Relaxed structures from a DFT study of Ca on Zn's site in ZnO (P63mc)

They can include metastable forms and reference structures, such as a clean host or a free molecule. Learned potentials proposed many of the starting structures, and made any amorphous part.

A periodic cell (CaO36Zn35), relaxed in r2SCAN:
72
Lattice="9.7064 0 0 4.8532 8.406 0 0 0 10.4233" pbc="T T T"
Zn 6.446 1.868 0
Zn 8.09 4.71 0
Zn 6.51 7.447 -0.001
Zn 12.931 7.445 0
O 3.229 1.864 1.977
O 6.479 1.863 1.98
O 4.856 4.67 1.964
O 8.097 4.663 1.98
O 11.319 4.662 1.977
O 6.472 7.478 1.979
O 9.707 7.47 1.964
O 12.943 7.478 1.98
O 9.706 1.864 2.197
Zn 4.852 0.928 2.592
Zn 3.238 3.735 2.592
Zn 6.468 3.734 2.596
Zn 4.853 6.534 2.597
Zn 8.091 6.536 2.596
Zn 11.32 6.535 2.591
Zn 1.64 0.918 2.679
Zn 8.064 0.918 2.682
Zn 9.707 3.756 2.679
O 1.634 0.932 4.646
O 4.861 0.93 4.562
O 8.09 0.933 4.65
O 3.252 3.743 4.564
O 6.47 3.74 4.568
O 9.714 3.749 4.646
O 4.858 6.533 4.569
O 8.099 6.543 4.568
O 11.327 6.545 4.563
Zn 3.265 1.884 5.198
Zn 6.46 1.88 5.206
Zn 4.862 4.673 5.216
Zn 8.076 4.681 5.205
Zn 11.354 4.685 5.198
Zn 6.476 7.454 5.206
Zn 9.716 7.476 5.205
Zn 12.948 7.455 5.206
Zn 9.719 1.874 5.25
O 3.26 1.883 7.163
O 6.449 1.88 7.17
O 4.854 4.668 7.191
O 8.063 4.678 7.169
O 11.353 4.68 7.163
O 6.467 7.443 7.17
O 12.944 7.443 7.17
O 9.706 7.469 7.178
O 9.71 1.869 7.251
Zn 1.662 0.909 7.755
Zn 4.85 0.927 7.815
Zn 8.05 0.909 7.758
Zn 3.237 3.733 7.82
Zn 6.467 3.732 7.823
Zn 9.709 3.786 7.753
Zn 4.85 6.532 7.823
Zn 8.089 6.535 7.815
Zn 11.319 6.535 7.816
O 1.811 0.836 9.703
O 7.92 0.833 9.708
O 9.72 3.948 9.702
O 4.864 0.929 9.782
O 3.247 3.739 9.799
O 6.487 3.738 9.801
O 4.865 6.546 9.801
O 8.11 6.546 9.781
O 11.327 6.545 9.783
Zn 3.287 1.87 10.421
Ca 9.715 1.87 10.397
Zn 4.868 4.676 10.414
Zn 11.353 4.708 10.421
Zn 9.721 7.478 10.409

A periodic cell (CaO36Zn35, charge +2), relaxed in r2SCAN:
72
Lattice="9.7064 0 0 4.8532 8.406 0 0 0 10.4233" pbc="T T T"
Zn 4.911 4.56 0.011
Zn 13.071 7.301 0.027
Zn 6.326 7.49 0.008
Zn 9.713 7.488 0.015
Zn 3.305 2 0.124
Zn 6.097 1.965 0.116
Ca 9.053 2.396 0.301
O 6.567 1.792 1.946
O 8.155 4.632 1.896
O 11.383 4.667 1.946
O 3.249 1.816 2.004
O 4.914 4.561 1.969
O 13.015 7.443 1.968
O 6.472 7.458 1.951
O 9.731 7.466 1.973
O 9.721 1.91 2.329
Zn 3.252 3.721 2.65
Zn 6.565 3.701 2.63
Zn 4.9 6.443 2.612
Zn 8.1 6.524 2.587
Zn 11.36 6.536 2.589
Zn 1.622 0.882 2.678
Zn 4.883 0.886 2.691
Zn 8.133 0.826 2.763
Zn 9.789 3.852 2.757
O 8.088 6.55 4.545
O 11.338 6.547 4.545
O 1.636 0.919 4.639
O 4.864 0.944 4.632
O 3.251 3.709 4.602
O 6.52 3.695 4.579
O 4.882 6.471 4.565
O 8.089 0.896 4.697
O 9.728 3.835 4.675
Zn 9.726 1.929 5.127
Zn 4.893 4.613 5.213
Zn 8.075 4.715 5.247
Zn 11.389 4.713 5.249
Zn 9.718 7.446 5.194
Zn 12.978 7.395 5.197
Zn 6.467 7.45 5.203
Zn 3.231 1.857 5.262
Zn 6.482 1.859 5.268
O 9.669 2.007 7.105
O 4.877 4.577 7.189
O 8.034 4.749 7.204
O 11.371 4.718 7.202
O 12.97 7.403 7.156
O 6.41 7.497 7.176
O 9.708 7.472 7.169
O 3.165 1.834 7.265
O 6.494 1.819 7.273
Zn 8.167 0.88 7.574
Zn 1.482 0.96 7.693
Zn 9.701 3.853 7.749
Zn 4.822 0.918 7.757
Zn 3.223 3.726 7.795
Zn 6.511 3.709 7.811
Zn 4.859 6.452 7.776
Zn 8.054 6.619 7.768
Zn 11.324 6.572 7.811
O 8.875 0.549 9.499
O 0.678 0.786 9.651
O 9.688 4.194 9.672
O 8.004 6.811 9.749
O 4.727 0.947 9.762
O 6.637 3.64 9.826
O 3.207 3.727 9.792
O 4.909 6.335 9.753
O 11.375 6.699 9.791
Zn 11.359 4.807 10.401
Zn 8.037 4.997 10.367

A periodic cell (CaO70Zn69), relaxed in r2SCAN:
140
Lattice="9.7064 5.604 -5.2116 3.2355 11.208 5.2116 11.3242 -2.802 5.2116" pbc="T T T"
O 8.087 4.671 -3.231
O 11.323 4.678 -3.223
O 9.706 7.472 -3.035
Zn 6.47 3.732 -2.603
Zn 9.707 3.747 -2.594
Zn 8.064 6.524 -2.549
Zn 11.346 6.529 -2.539
O 1.813 0.825 -0.691
O 19.218 3.622 -0.695
O 6.47 3.737 -0.626
O 9.703 3.749 -0.619
O 12.924 3.739 -0.626
O 16.114 3.728 -0.638
O 8.08 6.533 -0.579
O 11.348 6.539 -0.569
O 14.569 6.551 -0.621
O 12.951 9.345 -0.62
O 9.719 9.36 -0.569
O 11.341 12.142 -0.622
Zn 3.309 1.857 0.009
Zn 6.503 1.875 0.01
Zn 9.712 1.881 0
Zn 12.955 1.875 0
Zn 4.856 4.671 0.005
Zn 8.081 4.663 0.023
Zn 11.32 4.668 0.026
Zn 14.529 4.685 0.002
Zn 17.72 4.653 0
Zn 6.461 7.469 0.022
Zn 9.71 7.474 0.007
Zn 12.963 7.488 0.027
Zn 16.186 7.476 0.023
Zn 8.084 10.271 0.027
Zn 11.349 10.284 0.027
Zn 14.562 10.275 0.031
Zn 12.951 13.079 0.023
O 4.84 -0.928 1.974
O 3.234 1.867 1.988
O 6.47 1.874 1.99
O 9.681 1.884 1.97
O 12.967 1.885 1.969
O 16.184 1.872 1.978
O 1.617 4.668 1.987
O 4.85 4.668 1.983
O 8.075 4.667 1.995
O 11.321 4.667 2
O 14.565 4.679 1.977
O 17.795 4.667 1.981
O 6.462 7.462 1.994
O 9.705 7.472 1.99
O 12.951 7.481 2.002
O 16.19 7.479 1.998
O 19.419 7.466 1.989
O 8.084 10.274 1.999
O 11.336 10.278 2.002
O 14.562 10.277 2.006
O 17.791 10.274 1.996
O 9.716 13.076 1.976
O 12.954 13.083 1.998
O 16.176 13.073 1.996
Zn 4.857 0.934 2.61
Zn 8.083 0.935 2.62
Zn 14.568 0.938 2.611
Zn 11.323 0.991 2.569
Zn 3.235 3.735 2.612
Zn 6.46 3.736 2.626
Zn 9.695 3.743 2.62
Zn 12.95 3.747 2.612
Zn 16.173 3.736 2.608
Zn 4.849 6.528 2.626
Zn 8.086 6.537 2.609
Zn 11.327 6.542 2.607
Zn 14.57 6.54 2.61
Zn 17.805 6.532 2.618
Zn 6.472 9.327 2.62
Zn 9.711 9.341 2.607
Zn 12.946 9.343 2.638
Zn 16.179 9.344 2.636
Zn 19.411 9.337 2.611
Zn 8.102 12.144 2.612
Zn 11.331 12.15 2.61
Zn 14.564 12.142 2.637
Zn 17.801 12.145 2.612
Zn 16.175 14.943 2.611
Zn 21.034 6.562 2.673
O 11.328 1.157 4.52
O 8.094 0.929 4.602
O 14.558 0.932 4.595
O 6.466 3.737 4.604
O 16.178 3.734 4.585
O 9.684 3.783 4.593
O 12.967 3.792 4.585
O 4.853 6.532 4.604
O 8.094 6.541 4.587
O 11.329 6.547 4.583
O 17.803 6.529 4.593
O 14.575 6.55 4.582
O 3.234 9.345 4.602
O 6.501 9.296 4.593
O 9.717 9.339 4.583
O 12.957 9.349 4.617
O 16.176 9.348 4.616
O 19.407 9.322 4.585
O 8.15 12.135 4.585
O 11.343 12.15 4.581
O 14.566 12.137 4.616
O 17.794 12.141 4.583
O 20.992 12.091 4.573
Ca 11.322 -0.936 5.169
Zn 9.685 1.927 5.224
Zn 12.971 1.936 5.22
Zn 8.071 4.691 5.231
Zn 11.323 4.678 5.206
Zn 14.583 4.694 5.222
Zn 6.48 7.445 5.231
Zn 9.71 7.474 5.207
Zn 12.951 7.467 5.202
Zn 16.191 7.471 5.212
Zn 4.894 10.225 5.224
Zn 21.029 10.239 5.213
Zn 8.096 10.268 5.206
Zn 11.325 10.285 5.202
Zn 17.808 10.281 5.211
Zn 22.597 13.018 5.212
Zn 19.411 13.075 5.209
Zn 14.566 10.277 5.262
O 11.323 4.654 7.186
O 14.565 4.666 7.202
O 12.942 7.443 7.175
O 16.178 7.443 7.182
O 9.707 7.472 7.186
O 11.299 10.29 7.175
O 17.822 10.287 7.18
O 14.561 10.275 7.27
Zn 12.945 3.737 7.821
Zn 11.319 6.524 7.808
Zn 14.558 6.532 7.832
Zn 9.693 9.341 7.808
Zn 12.893 9.312 7.777
Zn 16.227 9.311 7.781

A periodic cell (CaO36Zn35), relaxed in HSE06:
72
Lattice="9.7064 0 0 4.8532 8.406 0 0 0 10.4233" pbc="T T T"
Zn 8.088 4.707 -0.001
O 3.232 1.864 1.981
O 6.482 1.863 1.98
O 4.857 4.67 1.967
O 8.1 4.664 1.981
O 11.321 4.664 1.981
O 6.474 7.48 1.98
O 9.71 7.471 1.962
O 12.946 7.479 1.98
O 9.71 1.867 2.167
Zn 4.856 0.928 2.593
Zn 3.241 3.736 2.594
Zn 6.473 3.735 2.594
Zn 4.856 6.535 2.594
Zn 8.095 6.538 2.594
Zn 11.323 6.539 2.593
Zn 1.636 0.924 2.67
Zn 8.076 0.923 2.67
Zn 9.71 3.752 2.671
O 1.632 0.932 4.641
O 4.86 0.931 4.566
O 8.087 0.931 4.64
O 3.249 3.742 4.569
O 6.471 3.742 4.569
O 9.713 3.747 4.641
O 4.86 6.533 4.569
O 8.098 6.542 4.567
O 11.327 6.542 4.566
Zn 3.26 1.881 5.203
Zn 6.46 1.881 5.203
Zn 9.713 1.87 5.241
Zn 4.861 4.673 5.215
Zn 8.078 4.682 5.204
Zn 11.35 4.683 5.203
Zn 6.478 7.454 5.204
Zn 9.713 7.474 5.202
Zn 12.949 7.454 5.203
O 3.259 1.883 7.17
O 6.454 1.882 7.17
O 9.709 1.866 7.248
O 4.858 4.67 7.193
O 8.07 4.679 7.171
O 11.351 4.679 7.17
O 6.472 7.447 7.171
O 12.948 7.446 7.17
O 9.71 7.471 7.178
Zn 1.662 0.91 7.765
Zn 4.855 0.93 7.813
Zn 8.049 0.908 7.763
Zn 3.24 3.736 7.821
Zn 6.473 3.735 7.821
Zn 9.71 3.782 7.765
Zn 4.856 6.536 7.821
Zn 8.093 6.537 7.813
Zn 11.325 6.537 7.813
O 1.787 0.845 9.718
O 7.935 0.843 9.718
O 9.716 3.924 9.718
O 4.861 0.928 9.783
O 3.241 3.737 9.803
O 6.484 3.736 9.803
O 4.861 6.546 9.803
O 8.103 6.544 9.782
O 11.325 6.543 9.783
Zn 3.278 1.863 10.422
Zn 6.444 1.862 10.421
Ca 9.712 1.868 10.395
Zn 4.864 4.674 10.415
Zn 11.344 4.706 10.422
Zn 6.505 7.449 10.422
Zn 12.925 7.448 10.422
Zn 9.714 7.474 10.404

A periodic cell (CaO36Zn35, charge +2), relaxed in HSE06:
72
Lattice="9.7064 0 0 4.8532 8.406 0 0 0 10.4233" pbc="T T T"
Zn 4.904 4.569 0.017
Zn 13.063 7.303 0.025
Zn 6.329 7.468 0.019
Zn 9.709 7.49 0.013
Zn 3.313 2.013 0.123
Zn 6.094 1.97 0.121
Ca 9.072 2.369 0.297
O 6.57 1.803 1.943
O 8.145 4.636 1.903
O 3.246 1.827 1.998
O 4.909 4.572 1.975
O 11.38 4.672 1.951
O 13.012 7.449 1.965
O 6.473 7.465 1.96
O 9.729 7.47 1.973
O 9.716 1.917 2.303
Zn 6.556 3.711 2.64
Zn 4.898 6.454 2.616
Zn 8.103 6.53 2.595
Zn 11.359 6.542 2.589
Zn 1.618 0.897 2.674
Zn 4.88 0.892 2.679
Zn 3.252 3.728 2.655
Zn 9.784 3.852 2.743
Zn 8.138 0.836 2.754
O 11.339 6.546 4.546
O 1.639 0.92 4.635
O 4.867 0.945 4.62
O 3.254 3.713 4.607
O 6.513 3.695 4.589
O 4.882 6.476 4.569
O 8.093 6.55 4.553
O 8.091 0.898 4.687
O 9.726 3.829 4.66
Zn 9.728 1.927 5.113
Zn 4.89 4.62 5.221
Zn 8.076 4.71 5.236
Zn 11.382 4.708 5.236
Zn 12.975 7.397 5.193
Zn 6.469 7.451 5.199
Zn 9.723 7.452 5.192
Zn 3.235 1.858 5.252
Zn 6.481 1.855 5.267
O 9.676 2.003 7.097
O 4.88 4.584 7.2
O 8.038 4.74 7.198
O 11.373 4.717 7.194
O 12.968 7.41 7.156
O 6.413 7.487 7.176
O 9.703 7.473 7.172
O 3.164 1.834 7.259
O 6.49 1.813 7.275
Zn 8.175 0.886 7.566
Zn 1.48 0.951 7.669
Zn 9.707 3.852 7.747
Zn 4.815 0.918 7.767
Zn 3.226 3.725 7.796
Zn 6.513 3.702 7.811
Zn 4.856 6.46 7.789
Zn 8.055 6.61 7.776
Zn 11.324 6.571 7.808
O 8.909 0.565 9.511
O 0.668 0.776 9.657
O 9.69 4.144 9.684
O 4.728 0.955 9.777
O 6.629 3.64 9.832
O 3.209 3.732 9.798
O 4.902 6.339 9.767
O 11.369 6.689 9.793
O 8.006 6.787 9.763
Zn 11.348 4.796 10.401
Zn 8.051 4.972 10.365

A periodic cell (CaO36Zn35, charge +2), relaxed in DD-RSH-CAM:
72
Lattice="9.7064 0 0 4.8532 8.406 0 0 0 10.4233" pbc="T T T"
Zn 4.897 4.573 0.015
Zn 13.058 7.3 0.023
Zn 6.331 7.443 0.02
Zn 9.702 7.49 0.013
Zn 3.318 2.012 0.126
Zn 6.107 1.983 0.124
Ca 9.154 2.341 0.292
O 8.142 4.645 1.912
O 3.243 1.835 2.005
O 6.566 1.811 1.95
O 4.905 4.583 1.975
O 11.374 4.679 1.955
O 6.47 7.473 1.962
O 9.725 7.48 1.975
O 13.005 7.46 1.965
O 9.712 1.916 2.322
Zn 6.551 3.721 2.637
Zn 4.892 6.468 2.614
Zn 8.102 6.537 2.59
Zn 11.352 6.547 2.588
Zn 1.621 0.901 2.684
Zn 4.876 0.898 2.678
Zn 3.248 3.738 2.651
Zn 9.775 3.856 2.742
Zn 8.125 0.845 2.765
O 11.334 6.549 4.548
O 1.643 0.919 4.645
O 4.863 0.944 4.622
O 3.251 3.716 4.605
O 6.511 3.702 4.59
O 4.879 6.48 4.567
O 8.094 6.548 4.551
O 8.083 0.899 4.699
O 9.726 3.83 4.663
Zn 9.724 1.928 5.109
Zn 4.886 4.625 5.221
Zn 8.077 4.71 5.239
Zn 11.378 4.71 5.238
Zn 6.471 7.444 5.197
Zn 12.97 7.397 5.194
Zn 9.718 7.455 5.2
Zn 3.239 1.864 5.257
Zn 6.473 1.862 5.266
O 9.68 1.995 7.09
O 4.877 4.59 7.199
O 8.045 4.734 7.203
O 11.371 4.716 7.196
O 12.966 7.407 7.155
O 6.421 7.48 7.173
O 9.705 7.477 7.18
O 3.174 1.838 7.264
O 6.494 1.82 7.273
Zn 8.175 0.884 7.547
Zn 1.487 0.945 7.645
Zn 9.711 3.847 7.743
Zn 4.823 0.92 7.773
Zn 3.226 3.729 7.796
Zn 6.509 3.709 7.807
Zn 4.857 6.465 7.784
Zn 8.06 6.603 7.776
Zn 11.325 6.569 7.806
O 8.924 0.542 9.488
O 0.653 0.738 9.631
O 9.694 4.119 9.685
O 4.736 0.954 9.784
O 3.208 3.733 9.8
O 6.615 3.652 9.828
O 4.893 6.34 9.764
O 11.364 6.683 9.794
O 8.009 6.767 9.763
Zn 11.344 4.796 10.402
Zn 8.061 4.945 10.368

A periodic cell (CaO36Zn35), relaxed in DD-RSH-CAM:
72
Lattice="9.7064 0 0 4.8532 8.406 0 0 0 10.4233" pbc="T T T"
O 3.233 1.863 1.981
O 6.481 1.863 1.981
O 4.858 4.67 1.968
O 8.1 4.665 1.981
O 11.322 4.666 1.982
O 6.475 7.479 1.981
O 9.71 7.471 1.964
O 12.946 7.479 1.981
O 9.71 1.867 2.166
Zn 4.857 0.929 2.594
Zn 3.241 3.736 2.593
Zn 6.474 3.735 2.593
Zn 4.857 6.536 2.593
Zn 8.095 6.539 2.594
Zn 11.324 6.539 2.594
Zn 1.637 0.924 2.669
Zn 8.077 0.924 2.668
Zn 9.71 3.753 2.67
O 1.632 0.931 4.64
O 4.859 0.932 4.569
O 8.087 0.931 4.639
O 3.248 3.741 4.57
O 6.472 3.741 4.57
O 9.713 3.747 4.641
O 4.86 6.533 4.57
O 8.098 6.541 4.569
O 11.327 6.541 4.569
Zn 3.259 1.88 5.203
Zn 6.461 1.88 5.203
Zn 9.713 1.87 5.237
Zn 4.86 4.673 5.212
Zn 8.079 4.681 5.204
Zn 11.348 4.681 5.204
Zn 6.478 7.455 5.204
Zn 9.713 7.474 5.201
Zn 12.949 7.455 5.203
O 3.259 1.882 7.171
O 6.455 1.881 7.171
O 9.709 1.866 7.246
O 4.858 4.67 7.193
O 8.071 4.679 7.172
O 11.35 4.679 7.172
O 6.473 7.448 7.171
O 12.948 7.447 7.171
O 9.71 7.471 7.18
Zn 1.662 0.91 7.765
Zn 4.856 0.932 7.812
Zn 8.051 0.909 7.764
Zn 3.241 3.736 7.819
Zn 6.474 3.736 7.818
Zn 9.71 3.781 7.766
Zn 4.857 6.536 7.818
Zn 8.093 6.537 7.812
Zn 11.326 6.538 7.812
O 1.782 0.847 9.72
O 7.939 0.845 9.72
O 9.715 3.918 9.721
O 4.86 0.928 9.784
O 3.24 3.736 9.804
O 6.483 3.735 9.803
O 4.861 6.546 9.803
O 8.102 6.543 9.783
O 11.324 6.543 9.784
Zn 3.279 1.862 10.419
Zn 6.443 1.861 10.419
Ca 9.712 1.868 10.397
Zn 4.862 4.673 10.414
Zn 8.088 4.708 10.42
Zn 11.342 4.707 10.42
Zn 6.505 7.449 10.419
Zn 12.923 7.448 10.419
Zn 9.714 7.474 10.404
